Relaxed structures: Ge3Bi2Te6

A uniaxial stress strained Ge3Bi2Te6 along [11-20]. Positive strain is tensile. The atoms and the rest of the lattice relaxed, so that the only stress is the imposed one.

Ge3Bi2Te6 (R3m), -0.75% uniaxial strain along [11-20], relaxed in r2SCAN+rVV10:
{"group": "Cm", "cell": {"a": 7.364, "b": 4.208, "c": 21.771, "beta": 96.76}, "sites": [["Bi", "2a", 0.2308, 0.5, 0.1938], ["Bi", "2a", 0.4992, 0.5, 0.9974], ["Ge", "2a", 0.0493, 0.5, 0.6466], ["Ge", "2a", 0.2719, 0, 0.8133], ["Ge", "2a", 0.459, 0, 0.3784], ["Te", "2a", 0.092, 0, 0.2774], ["Te", "2a", 0.1377, 0.5, 0.9128], ["Te", "2a", 0.1942, 0, 0.5827], ["Te", "2a", 0.3139, 0.5, 0.4425], ["Te", "2a", 0.3648, 0, 0.0946], ["Te", "2a", 0.4166, 0.5, 0.7484]]}

Ge3Bi2Te6 (R3m), -0.75% uniaxial strain along [11-20], relaxed in rVV10:
{"group": "Cm", "cell": {"a": 7.552, "b": 4.317, "c": 21.985, "beta": 96.86}, "sites": [["Bi", "2a", 0.2315, 0.5, 0.1949], ["Bi", "2a", 0.4996, 0.5, 0.999], ["Ge", "2a", 0.0474, 0.5, 0.6411], ["Ge", "2a", 0.2713, 0, 0.812], ["Ge", "2a", 0.4602, 0, 0.3822], ["Te", "2a", 0.0926, 0, 0.278], ["Te", "2a", 0.1382, 0.5, 0.9149], ["Te", "2a", 0.1923, 0, 0.5768], ["Te", "2a", 0.3153, 0.5, 0.4467], ["Te", "2a", 0.365, 0, 0.0958], ["Te", "2a", 0.4158, 0.5, 0.7466]]}

Ge3Bi2Te6 (R3m), +0.75% uniaxial strain along [11-20], relaxed in r2SCAN+rVV10:
{"group": "Cm", "cell": {"a": 7.327, "b": 4.271, "c": 21.632, "beta": 96.21}, "sites": [["Bi", "2a", 0.001, 0, 0.0025], ["Bi", "2a", 0.2684, 0, 0.806], ["Ge", "2a", 0.0399, 0.5, 0.6213], ["Ge", "2a", 0.2296, 0.5, 0.1869], ["Ge", "2a", 0.4516, 0, 0.3539], ["Te", "2a", 0.0842, 0, 0.2518], ["Te", "2a", 0.135, 0.5, 0.9052], ["Te", "2a", 0.1855, 0, 0.5572], ["Te", "2a", 0.3059, 0.5, 0.4178], ["Te", "2a", 0.3624, 0, 0.087], ["Te", "2a", 0.4072, 0.5, 0.7225]]}

Ge3Bi2Te6 (R3m), +0.75% uniaxial strain along [11-20], relaxed in rVV10:
{"group": "Cm", "cell": {"a": 7.511, "b": 4.382, "c": 21.849, "beta": 96.3}, "sites": [["Bi", "2a", 0.232, 0.5, 0.195], ["Bi", "2a", 0.4996, 0.5, 0.9989], ["Ge", "2a", 0.0467, 0.5, 0.6409], ["Ge", "2a", 0.27, 0, 0.8119], ["Ge", "2a", 0.4612, 0, 0.3825], ["Te", "2a", 0.093, 0, 0.278], ["Te", "2a", 0.1383, 0.5, 0.9148], ["Te", "2a", 0.1923, 0, 0.5766], ["Te", "2a", 0.3157, 0.5, 0.4469], ["Te", "2a", 0.3653, 0, 0.0958], ["Te", "2a", 0.4152, 0.5, 0.7466]]}

Ge3Bi2Te6 (R3m), +1.5% uniaxial strain along [11-20], relaxed in r2SCAN+rVV10:
{"group": "Cm", "cell": {"a": 7.311, "b": 4.303, "c": 21.562, "beta": 95.96}, "sites": [["Bi", "2a", 0.0011, 0, 0.0024], ["Bi", "2a", 0.268, 0, 0.8059], ["Ge", "2a", 0.0395, 0.5, 0.6212], ["Ge", "2a", 0.2302, 0.5, 0.187], ["Ge", "2a", 0.4519, 0, 0.3541], ["Te", "2a", 0.0845, 0, 0.2518], ["Te", "2a", 0.1349, 0.5, 0.9051], ["Te", "2a", 0.1854, 0, 0.5571], ["Te", "2a", 0.3059, 0.5, 0.418], ["Te", "2a", 0.3624, 0, 0.0869], ["Te", "2a", 0.407, 0.5, 0.7225]]}

Ge3Bi2Te6 (R3m), +1.5% uniaxial strain along [11-20], relaxed in rVV10:
{"group": "Cm", "cell": {"a": 7.491, "b": 4.414, "c": 21.78, "beta": 96.06}, "sites": [["Bi", "2a", 0.0007, 0, 0.0011], ["Bi", "2a", 0.2674, 0, 0.805], ["Ge", "2a", 0.0386, 0.5, 0.6175], ["Ge", "2a", 0.2303, 0.5, 0.1882], ["Ge", "2a", 0.4536, 0, 0.3592], ["Te", "2a", 0.0849, 0, 0.2534], ["Te", "2a", 0.1347, 0.5, 0.9041], ["Te", "2a", 0.1842, 0, 0.5531], ["Te", "2a", 0.3078, 0.5, 0.4234], ["Te", "2a", 0.3621, 0, 0.0851], ["Te", "2a", 0.4064, 0.5, 0.722]]}

Ge3Bi2Te6 (R3m), +1.5% uniaxial strain along [11-20], other dimensions held, relaxed in r2SCAN+rVV10:
{"group": "Cm", "cell": {"a": 7.343, "b": 4.303, "c": 21.712, "beta": 96.47}, "sites": [["Bi", "2a", 0.0015, 0, 0.0021], ["Bi", "2a", 0.2666, 0, 0.8066], ["Ge", "2a", 0.0372, 0.5, 0.6219], ["Ge", "2a", 0.2312, 0.5, 0.1865], ["Ge", "2a", 0.4538, 0, 0.3536], ["Te", "2a", 0.0867, 0, 0.2509], ["Te", "2a", 0.1344, 0.5, 0.9053], ["Te", "2a", 0.182, 0, 0.5582], ["Te", "2a", 0.3089, 0.5, 0.4171], ["Te", "2a", 0.3643, 0, 0.086], ["Te", "2a", 0.4041, 0.5, 0.7238]]}

Ge3Bi2Te6 (R3m), +1.5% uniaxial strain along [11-20], other dimensions held, relaxed in rVV10:
{"group": "Cm", "cell": {"a": 7.533, "b": 4.414, "c": 21.894, "beta": 96.59}, "sites": [["Bi", "2a", 0.0012, 0, 0.0007], ["Bi", "2a", 0.2666, 0, 0.8054], ["Ge", "2a", 0.0374, 0.5, 0.6178], ["Ge", "2a", 0.2309, 0.5, 0.188], ["Ge", "2a", 0.454, 0, 0.3592], ["Te", "2a", 0.0867, 0, 0.2528], ["Te", "2a", 0.1344, 0.5, 0.9042], ["Te", "2a", 0.1819, 0, 0.5537], ["Te", "2a", 0.3094, 0.5, 0.4231], ["Te", "2a", 0.3639, 0, 0.0843], ["Te", "2a", 0.4043, 0.5, 0.7229]]}
